Monoclinic Bi2CuSn from first principles

This crystal was built from In2CuSn (Pm; itself made from In by substitution) by replacing In by Bi.

Method
VASP relaxed the cell in PBEsol, with PBE PAW potentials (Cu, Sn_d, Bi_d), a 500 eV cutoff, Gaussian smearing of 0.1 eV. A copy was also relaxed with the machine-learned potential PET-MAD-S 1.6.

Computing times, on virtual CPUs of a shared server
Method | k-points | One run
PBEsol (VASP) | 11×11×4 | not given
r2SCAN (GPAW) | 11×11×4 | 3 min on 8 CPUs
PET-MAD-S 1.6 | n/a | under 1 s on 1 CPU
One run is the wall time to compute the 4-atom cell from scratch, at fixed geometry with those k-points, plus any analysis of its bands, orbitals and charges, which differs between methods.

An atom moved by 1.1 Å as the cell relaxed, so its bonds may not be those that it was built with. The cell's proportions changed by 25% as it relaxed. A machine-learned potential finds that this structure, once disturbed, distorts and gains at least 70 meV per atom. The density of states is a broadened average over interpolated bands, and can be 20% or more from the value at the Fermi level itself. The Fermi velocity is from interpolated bands, which at times puts it 10 to 20% too low.

Structure
The crystal is monoclinic, Pm (No. 6), with a = 3.155 Å, b = 3.358 Å, c = 9.739 Å, β = 98.4°. Its sites are Cu 1b (0.837, 1/2, 0.280); Bi 1a (0.693, 0, 0.053), 1b (0.562, 1/2, 0.733); Sn 1a (0.408, 0, 0.434).

Stability
At 0 K, PET-MAD-S 1.6 finds a vibration that is very soft or unstable. In PBEsol it is unstable against its elements.

Properties
Property | PBEsol | PET-MAD-S 1.6
Formation energy (eV/atom) | 0.112 | 0.188
Volume per atom (Å³) | 25.53 | 26.18
Density of states at E_F (states/eV per atom) | 0.52 | n/a
Mean Fermi velocity (10⁵ m/s) | 8.6 | n/a

It has no band gap in PBEsol. With 15×14×6 k-points in place of 11×11×4, PBEsol gives a mean Fermi velocity of 9.7 × 10⁵ m/s.